Tetragonal SrCo6As2 from first principles

SrCo6As2 was derived from BaCu6As2 (P4/mmm) by replacing Cu by Co, then replacing Ba by Sr.

Method
Structure relaxed by PBEsol in the program VASP. Relaxed separately: the machine-learned potential PET-OMat-S.

Computing times, on virtual CPUs of a shared Intel Xeon server
Method | k-points | One run
PBEsol (VASP) | 9×9×3 | not given
PET-OMat-S | n/a | under 1 s on 1 CPU
PBEsol+DMFT (w2dynamics) | 10×10×4 | 13 min on 8 CPUs
One run is the wall time to compute the 9-atom cell from scratch, at fixed geometry with those k-points, plus any analysis of its bands, orbitals and charges, which differs between methods. DMFT's k-points and times are for primitive cells, which can have fewer atoms, and one run covers its bands and all the iterations of its loop.

The anisotropy is the energy with the spins across an axis, as a mean over such directions, less that with them along it. Here that axis is the crystal's main axis of symmetry. It is the spin-orbit part alone, with no dipolar or shape energy, for a perfectly ordered crystal at 0 K, from the magnetic force theorem on a finer k-mesh than the one listed (in the first method, 17×17×7). In tests on 17 metals, PBEsol gave the measured sign for 16, but came within a factor of two for only 10. Bulk SrCo6As2 was computed with parallel spins. At its relaxed geometry under PBEsol, one antiparallel start ends about 120 meV per magnetic atom higher, and no other order was tried.

Structure
The crystal is tetragonal (P4/mmm). Its primitive cell in extended XYZ format, in Å:
9
Lattice="-3.7204 0 0 0 -3.7204 0 0 0 9.2654" pbc="T T T"
Co 0 0 4.633
Co -1.86 -1.86 4.633
Co 0 -1.86 3.1
Co 0 -1.86 6.166
Co -1.86 0 3.1
Co -1.86 0 6.166
As -1.86 -1.86 1.733
As -1.86 -1.86 7.532
Sr 0 0 0

Properties
Property | PBEsol | PET-OMat-S
Formation energy (eV/atom) | −0.253 | −0.223
Spin moment per atom (μB) | 0.81 | n/a
Volume per atom (Å³) | 14.25 | 14.98
Magnetocrystalline anisotropy (positive for an easy axis), in meV/atom | −0.068 | n/a

It has no band gap in PBEsol, and the states at the Fermi level are mainly Co d. Dynamical mean-field theory (PBEsol+DMFT in w2dynamics; U = 7.3 eV and J = 0.88 eV on Co d; a static U of 2 eV on As p) describes the paramagnet at 600 K. Such results depend on U and J, and some true Mott insulators stay metals. The paramagnet is a metal whose quasiparticles are damped, so its mass enhancement is rough. It has a mass enhancement of 2.5 and unscreened d moments of up to 1.1 μB.

Stability
At 0 K, PET-OMat-S finds no imaginary vibration in a supercell of 36 atoms.